Relaxed structures: Y2ZrN3

In Y2ZrN3, every N atom was replaced by C, O, P or As. Each began in the structure of Y2ZrN3, and the atoms and the lattice relaxed within its symmetry.

Y2ZrN3 (I4/mmm), relaxed in BEEF-vdW (VASP):
{"group": "I4/mmm", "cell": {"a": 3.397, "c": 14.353}, "sites": [["N", "2b", 0, 0, 0.5], ["N", "4e", 0, 0, 0.1595], ["Y", "4e", 0, 0, 0.3353], ["Zr", "2a", 0, 0, 0]]}

Y2ZrN3 (I4/mmm), relaxed in HISS (our DFT code):
{"group": "I4/mmm", "cell": {"a": 3.366, "c": 14.228}, "sites": [["N", "2b", 0, 0, 0.5], ["N", "4e", 0, 0, 0.1589], ["Y", "4e", 0, 0, 0.3352], ["Zr", "2a", 0, 0, 0]]}

Y2ZrC3 (I4/mmm), relaxed in PBEsol (our DFT code):
{"group": "I4/mmm", "cell": {"a": 3.46, "c": 14.726}, "sites": [["C", "2b", 0, 0, 0.5], ["C", "4e", 0, 0, 0.1575], ["Y", "4e", 0, 0, 0.3355], ["Zr", "2a", 0, 0, 0]]}

Y2ZrC3 (I4/mmm), relaxed in BEEF-vdW (VASP):
{"group": "I4/mmm", "cell": {"a": 3.501, "c": 14.875}, "sites": [["C", "2b", 0, 0, 0.5], ["C", "4e", 0, 0, 0.1576], ["Y", "4e", 0, 0, 0.3356], ["Zr", "2a", 0, 0, 0]]}

Y2ZrC3 (I4/mmm), relaxed in HSE06 (our DFT code):
{"group": "I4/mmm", "cell": {"a": 3.486, "c": 14.84}, "sites": [["C", "2b", 0, 0, 0.5], ["C", "4e", 0, 0, 0.1565], ["Y", "4e", 0, 0, 0.3357], ["Zr", "2a", 0, 0, 0]]}

Y2ZrO3 (I4/mmm), unstable to distortion according to a learned potential, relaxed in PBEsol (our DFT code):
{"group": "I4/mmm", "cell": {"a": 3.312, "c": 14.115}, "sites": [["O", "2b", 0, 0, 0.5], ["O", "4e", 0, 0, 0.1703], ["Y", "4e", 0, 0, 0.3399], ["Zr", "2a", 0, 0, 0]]}

Y2ZrO3 (I4/mmm), unstable to distortion according to a learned potential, relaxed in BEEF-vdW (VASP):
{"group": "I4/mmm", "cell": {"a": 3.371, "c": 14.467}, "sites": [["O", "2b", 0, 0, 0.5], ["O", "4e", 0, 0, 0.1753], ["Y", "4e", 0, 0, 0.3434], ["Zr", "2a", 0, 0, 0]]}

Y2ZrO3 (I4/mmm), unstable to distortion according to a learned potential, relaxed in HSE06 (our DFT code):
{"group": "I4/mmm", "cell": {"a": 3.325, "c": 14.271}, "sites": [["O", "2b", 0, 0, 0.5], ["O", "4e", 0, 0, 0.1757], ["Y", "4e", 0, 0, 0.3444], ["Zr", "2a", 0, 0, 0]]}

Y2ZrP3 (I4/mmm), relaxed in BEEF-vdW (VASP):
{"group": "I4/mmm", "cell": {"a": 3.915, "c": 16.548}, "sites": [["P", "2b", 0, 0, 0.5], ["P", "4e", 0, 0, 0.1618], ["Y", "4e", 0, 0, 0.3336], ["Zr", "2a", 0, 0, 0]]}

Y2ZrP3 (I4/mmm), relaxed in HSE06 (our DFT code):
{"group": "I4/mmm", "cell": {"a": 3.902, "c": 16.497}, "sites": [["P", "2b", 0, 0, 0.5], ["P", "4e", 0, 0, 0.1615], ["Y", "4e", 0, 0, 0.3335], ["Zr", "2a", 0, 0, 0]]}

Y2ZrAs3 (I4/mmm), relaxed in BEEF-vdW (VASP):
{"group": "I4/mmm", "cell": {"a": 4.038, "c": 17.072}, "sites": [["As", "2b", 0, 0, 0.5], ["As", "4e", 0, 0, 0.1623], ["Y", "4e", 0, 0, 0.3333], ["Zr", "2a", 0, 0, 0]]}

Y2ZrAs3 (I4/mmm), relaxed in HISS (our DFT code):
{"group": "I4/mmm", "cell": {"a": 4.009, "c": 16.955}, "sites": [["As", "2b", 0, 0, 0.5], ["As", "4e", 0, 0, 0.1618], ["Y", "4e", 0, 0, 0.3333], ["Zr", "2a", 0, 0, 0]]}

Y2ZrAs3 (I4/mmm), relaxed in HSE06 (our DFT code):
{"group": "I4/mmm", "cell": {"a": 4.012, "c": 16.967}, "sites": [["As", "2b", 0, 0, 0.5], ["As", "4e", 0, 0, 0.1619], ["Y", "4e", 0, 0, 0.3332], ["Zr", "2a", 0, 0, 0]]}

Y2ZrO3 (I4/mmm), held on the lattice of Y2ZrN3, relaxed in r2SCAN (our DFT code):
{"group": "I4/mmm", "cell": {"a": 3.385, "c": 14.302}, "sites": [["O", "2b", 0, 0, 0.5], ["O", "4e", 0, 0, 0.1751], ["Y", "4e", 0, 0, 0.3432], ["Zr", "2a", 0, 0, 0]]}

Y2ZrO3 (I4/mmm), held on the lattice of Y2ZrN3, relaxed in PBEsol (our DFT code):
{"group": "I4/mmm", "cell": {"a": 3.357, "c": 14.19}, "sites": [["O", "2b", 0, 0, 0.5], ["O", "4e", 0, 0, 0.1708], ["Y", "4e", 0, 0, 0.3406], ["Zr", "2a", 0, 0, 0]]}

Y2ZrO3 (I4/mmm), held on the lattice of Y2ZrN3, relaxed in BEEF-vdW (VASP):
{"group": "I4/mmm", "cell": {"a": 3.397, "c": 14.353}, "sites": [["O", "2b", 0, 0, 0.5], ["O", "4e", 0, 0, 0.1751], ["Y", "4e", 0, 0, 0.3431], ["Zr", "2a", 0, 0, 0]]}

Y2ZrO3 (I4/mmm), held on the lattice of Y2ZrN3, relaxed in HSE06 (our DFT code):
{"group": "I4/mmm", "cell": {"a": 3.371, "c": 14.248}, "sites": [["O", "2b", 0, 0, 0.5], ["O", "4e", 0, 0, 0.1756], ["Y", "4e", 0, 0, 0.3442], ["Zr", "2a", 0, 0, 0]]}
